Relaxed structures: MgO

One point defect at a time was put into MgO: O vacancy; Mg vacancy; Mg interstitial. The perfect cell has 32 atoms. Its lattice was held, and the atoms relaxed.

A neutral Mg interstitial in MgO (P63/mmc), 32-atom cell, spin-polarized, relaxed in PBE (VASP):
{"group": "P-3m1", "cell": {"a": 7.034, "c": 8.461}, "sites": [["Mg", "1a", 0, 0, 0], ["Mg", "2d", "1/3", "2/3", 0.394], ["Mg", "2d", "1/3", "2/3", 0.8754], ["Mg", "6i", 0.1648, 0.3296, 0.6257], ["Mg", "6i", 0.1786, 0.3572, 0.1414], ["O", "2d", "1/3", "2/3", 0.1184], ["O", "2d", "1/3", "2/3", 0.6371], ["O", "6i", 0.1527, 0.3053, 0.8778], ["O", "6i", 0.1694, 0.3389, 0.3799]]}
